Relaxed structures: LaAuSTe

In LaAuSTe, every La atom was replaced by Y, Gd or Lu. Each began in the structure of LaAuSTe, and the atoms and the lattice relaxed within its symmetry.

LaAuSTe (R-3m), relaxed in vdW-DF-C09 (SIESTA):
{"group": "R-3m", "cell": {"a": 4.668, "c": 35.294}, "sites": [["Au", "6c", 0, 0, 0.276], ["La", "6c", 0, 0, 0.1125], ["S", "6c", 0, 0, 0.1951], ["Te", "6c", 0, 0, 0.3768]]}

YAuSTe (R-3m), relaxed in rVV10 (our DFT code):
{"group": "R-3m", "cell": {"a": 4.549, "c": 36.849}, "sites": [["Au", "6c", 0, 0, 0.27], ["S", "6c", 0, 0, 0.1935], ["Te", "6c", 0, 0, 0.3784], ["Y", "6c", 0, 0, 0.1155]]}

YAuSTe (R-3m), relaxed in r2SCAN+D3(BJ) (our DFT code):
{"group": "R-3m", "cell": {"a": 4.491, "c": 36.332}, "sites": [["Au", "6c", 0, 0, 0.27], ["S", "6c", 0, 0, 0.1936], ["Te", "6c", 0, 0, 0.3802], ["Y", "6c", 0, 0, 0.1154]]}

GdAuSTe (R-3m), spin-polarized, relaxed in r2SCAN+D3(BJ) (our DFT code):
{"group": "R-3m", "cell": {"a": 4.523, "c": 36.172}, "sites": [["Au", "6c", 0, 0, 0.2715], ["Gd", "6c", 0, 0, 0.1152], ["S", "6c", 0, 0, 0.1938], ["Te", "6c", 0, 0, 0.3805]]}

LuAuSTe (R-3m), relaxed in r2SCAN+D3(BJ) (our DFT code):
{"group": "R-3m", "cell": {"a": 4.422, "c": 36.394}, "sites": [["Au", "6c", 0, 0, 0.2674], ["Lu", "6c", 0, 0, 0.1159], ["S", "6c", 0, 0, 0.1931], ["Te", "6c", 0, 0, 0.3798]]}

LuAuSTe (R-3m), relaxed in vdW-DF-C09 (SIESTA):
{"group": "R-3m", "cell": {"a": 4.404, "c": 36.165}, "sites": [["Au", "6c", 0, 0, 0.2662], ["Lu", "6c", 0, 0, 0.1146], ["S", "6c", 0, 0, 0.193], ["Te", "6c", 0, 0, 0.3762]]}

YAuSTe (R-3m), held on the lattice of LaAuSTe, relaxed in rVV10 (our DFT code):
{"group": "R-3m", "cell": {"a": 4.735, "c": 36.377}, "sites": [["Au", "6c", 0, 0, 0.2731], ["S", "6c", 0, 0, 0.1938], ["Te", "6c", 0, 0, 0.3827], ["Y", "6c", 0, 0, 0.1173]]}
